Relaxed structures: Pt5S2Se8

One point defect at a time was put into Pt5S2Se8: S vacancy (site 1 of 2); S vacancy (site 2 of 2); Pt-on-Se antisite (site 8 of 8). The perfect cell has 30 atoms. Its lattice was held, and the atoms relaxed.

A neutral S vacancy (site 1 of 2) in Pt5S2Se8 (P1), 30-atom cell, relaxed in rVV10:
29
Lattice="-0.0057 -3.7841 -5.1484 0.0066 -3.7838 5.1483 -16.381 1.8939 -0.0159" pbc="T T T"
Pt -0.12 -3.785 -5.058
Se -4.3 -3.783 -3.853
Se -14.192 -1.891 -3.812
Se -8.636 -3.783 -1.423
Se -12.077 -1.892 -1.394
S -5.346 -5.701 -1.255
Se -15.406 -3.822 -1.293
S -5.343 -1.862 -1.258
Se -15.403 0.041 -1.292
S -2.232 -3.784 -1.154
Pt -9.789 -5.676 -0.099
Pt -6.44 -3.782 -0.063
Pt -9.791 -1.889 -0.113
Pt -6.46 0 -0.074
Pt -3.278 -5.657 0.041
Pt -13.146 -3.793 -0.031
Pt -0.089 -3.785 0.041
Pt -3.278 -1.909 0.041
Pt -13.144 0.012 -0.032
Se -7.586 -5.683 1.218
Se -10.894 -3.772 1.226
Se -7.588 -1.883 1.211
Se -10.895 -0.009 1.227
Se -14.251 -1.89 1.293
Se -1.171 -5.687 1.385
Se -4.394 -3.782 1.446
Se -1.172 -1.883 1.386
Se -8.666 -3.782 3.716
Se -12.018 -1.888 3.769

A neutral S vacancy (site 2 of 2) in Pt5S2Se8 (P1), 30-atom cell, relaxed in rVV10:
29
Lattice="-0.0057 -3.7841 -5.1484 0.0066 -3.7838 5.1483 -16.381 1.8939 -0.0159" pbc="T T T"
Pt -0.098 -3.773 -5.102
Se -14.227 -1.901 -3.898
Se -4.399 -3.774 -3.786
Se -8.616 -3.806 -1.431
Se -11.98 -1.891 -1.41
Se -15.427 0.001 -1.352
Se -15.367 -3.78 -1.337
S -5.409 -1.892 -1.196
S -2.263 -3.825 -1.127
Pt -9.773 -5.675 -0.106
Pt -13.118 -3.786 -0.077
Pt -9.77 -1.89 -0.092
Pt -13.119 0.005 -0.093
Pt -6.468 -3.761 -0.032
Pt -0.092 -3.796 0.047
Pt -3.296 -1.892 0.048
Pt -6.469 -0.021 -0.032
Pt -3.314 -5.676 0.092
Se -7.537 -5.675 1.176
Se -10.897 -3.795 1.219
Se -14.217 -1.88 1.248
Se -10.899 0.014 1.212
Se -7.678 -1.891 1.339
Se -4.392 -3.794 1.362
Se -1.149 -1.892 1.403
Se -1.089 -5.676 1.451
Se -8.604 -3.757 3.715
Se -12.001 -1.89 3.734
S -2.254 -3.743 4.022

A neutral Pt-on-Se antisite (site 8 of 8) in Pt5S2Se8 (P1), 30-atom cell, relaxed in rVV10:
30
Lattice="-0.0057 -3.7841 -5.1484 0.0066 -3.7838 5.1483 -16.381 1.8939 -0.0159" pbc="T T T"
Se -14.283 -1.862 -3.891
Se -4.336 -3.781 -3.753
Pt -15.394 0.002 -1.635
Se -15.359 -3.782 -1.388
Se -8.695 -3.783 -1.379
Se -12.044 -1.867 -1.376
S -5.377 -5.675 -1.173
S -2.215 -3.794 -1.154
S -5.399 -1.892 -1.191
Pt -9.822 -5.681 -0.06
Pt -13.137 -3.782 -0.079
Pt -9.82 -1.884 -0.059
Pt -13.179 0.001 -0.06
Pt -6.48 -3.786 -0.017
Pt -0.059 -3.775 -0.018
Pt -6.478 0.004 -0.015
Pt -0.06 -0.008 -0.018
Pt -3.249 -5.675 0.083
Pt -3.272 -1.892 0.05
Se -7.619 -5.674 1.267
Se -10.934 -3.782 1.254
Se -14.278 -1.919 1.258
Se -7.61 -1.893 1.265
Se -1.078 -1.892 1.33
Se -10.939 0 1.274
Se -4.332 -3.787 1.393
Se -0.947 -5.676 1.481
Se -8.673 -3.782 3.772
Se -12.04 -1.914 3.769
S -2.21 -3.773 3.995
